Relaxed structures: SnGe2SiO8

Biaxial strain was applied to SnGe2SiO8 in the (001) plane. Positive strain is tensile. Indices refer to the conventional cell of the ordered crystal (C2/m). The atoms and the rest of the lattice relaxed, so that the only stress is the imposed one.

SnGe2SiO8 (C2/m), -3% biaxial strain in the (001) plane, relaxed in LDA:
{"group": "C2/m", "cell": {"a": 8.438, "b": 5.649, "c": 4.583, "beta": 90.71}, "sites": [["Ge", "4e", 0.25, 0.25, 0], ["O", "4i", 0.1391, 0, 0.1451], ["O", "4i", 0.1486, 0.5, 0.202], ["O", "8j", 0.1064, 0.2796, 0.6807], ["Si", "2d", 0, 0.5, 0.5], ["Sn", "2c", 0, 0, 0.5]]}

SnGe2SiO8 (C2/m), -1.5% biaxial strain in the (001) plane, relaxed in LDA:
{"group": "C2/m", "cell": {"a": 8.568, "b": 5.736, "c": 4.512, "beta": 90.85}, "sites": [["Ge", "4e", 0.25, 0.25, 0], ["O", "4i", 0.143, 0, 0.15], ["O", "4i", 0.1522, 0.5, 0.2088], ["O", "8j", 0.1024, 0.2794, 0.6869], ["Si", "2d", 0, 0.5, 0.5], ["Sn", "2c", 0, 0, 0.5]]}

SnGe2SiO8 (C2/m), +1.5% biaxial strain in the (001) plane, relaxed in LDA:
{"group": "C2/m", "cell": {"a": 8.829, "b": 5.911, "c": 4.368, "beta": 91.07}, "sites": [["Ge", "4e", 0.25, 0.25, 0], ["O", "4i", 0.1503, 0, 0.16], ["O", "4i", 0.1571, 0.5, 0.2205], ["O", "8j", 0.0958, 0.2785, 0.698], ["Si", "2d", 0, 0.5, 0.5], ["Sn", "2c", 0, 0, 0.5]]}

SnGe2SiO8 (C2/m), +3% biaxial strain in the (001) plane, relaxed in LDA:
{"group": "C2/m", "cell": {"a": 8.96, "b": 5.998, "c": 4.3, "beta": 91.13}, "sites": [["Ge", "4e", 0.25, 0.25, 0], ["O", "4i", 0.153, 0, 0.1635], ["O", "4i", 0.1578, 0.5, 0.224], ["O", "8j", 0.094, 0.2777, 0.7014], ["Si", "2d", 0, 0.5, 0.5], ["Sn", "2c", 0, 0, 0.5]]}

SnGe2SiO8 (C2/m), +3% biaxial strain in the (001) plane, other dimensions held, relaxed in LDA:
{"group": "C2/m", "cell": {"a": 8.96, "b": 5.998, "c": 4.439, "beta": 91.0}, "sites": [["Ge", "4e", 0.25, 0.25, 0], ["O", "4i", 0.1512, 0, 0.16], ["O", "4i", 0.157, 0.5, 0.2176], ["O", "8j", 0.0955, 0.2781, 0.6957], ["Si", "2d", 0, 0.5, 0.5], ["Sn", "2c", 0, 0, 0.5]]}
